Crystal record: KRbCoF6 (F-43m)

KRbCoF6 was derived from Rb2CoF6 (I4/mmm) by replacing 50% of the Rb by K in an ordered pattern.

Method
The geometry is from r2SCAN (our DFT code, 500 eV cutoff) under symmetry constraints. Single-point runs followed with the hybrid HSE06 (VASP). Values from PBEsol (GPAW) follow a separate relaxation.

Computing times, on virtual CPUs of a shared AMD EPYC server
Method | k-points | One run
r2SCAN (our DFT code) | 7×7×7 | 67 s on 1 CPU
r2SCAN (VASP) | 7×7×7 | not given
PBEsol (GPAW) | 7×7×7 | not given
rSCAN (VASP) | 7×7×7 | not given
TM (VASP) | 7×7×7 | not given
TASK (VASP) | 7×7×7 | not given
HSE06 (VASP) | 3×3×3 | not given
One run is the wall time to compute the 9-atom cell from scratch, at fixed geometry with those k-points, plus any analysis of its bands, orbitals and charges, which differs between methods. Semilocal runs correct the energies, forces and stresses of HSE06 (VASP) for a coarse k-mesh, and a single run's time leaves them out.

The HSE06 k-mesh is coarse, which can put its gap about 0.05 eV off. Bulk KRbCoF6 was computed with parallel spins. At its relaxed geometry under PBEsol, one antiparallel start ends within 15 meV per magnetic atom, so the true order is left open. That test may not hold for r2SCAN, which finds much larger moments. A review of the runs doubts the band gap and spin moment per atom from HSE06 (VASP), as the run may have ended in a false, metastable or unconverged electronic or spin state.

Structure
The crystal is cubic (F-43m). Its primitive cell in POSCAR format:
KRbCoF6
1.0
4.1668 2.9464 2.9464
4.1668 -2.9464 -2.9464
-4.1668 2.9464 -2.9464
F Co K Rb
6 1 1 1
Direct
0.222 0.222 0
0.778 0.778 0
0.222 0.222 0.444
0.778 0.778 0.556
0.222 0.778 0
0.778 0.222 0
0 0 0
0.75 0.25 0.5
0.25 0.75 0.5

Properties
Property | Method and value
Band gap (eV) | r2SCAN gives 0.92, HSE06 gives 0.90, PBEsol gives 0.00
Formation energy (eV/atom) | r2SCAN gives −2.490
Spin moment per atom (μB) | r2SCAN gives 0.56, HSE06 gives 0.11, PBEsol gives 0.11
Volume per atom (Å³) | r2SCAN gives 16.08

In r2SCAN the valence edge is mainly F p and Co d; the conduction edge is mainly Co d. In VASP, r2SCAN gives a band gap of 0.82 eV. PBEsol+DMFT in the program w2dynamics has no result, as it moved more charge than its fixed density allows.

Stability
At 0 K, the machine-learned potential CHGNet 0.3.0 finds no imaginary vibration in a supercell of 72 atoms. Its r2SCAN energy of mixing from Rb2CoF6 and K2CoF6 in the Fm-3m structure is +4 meV/atom.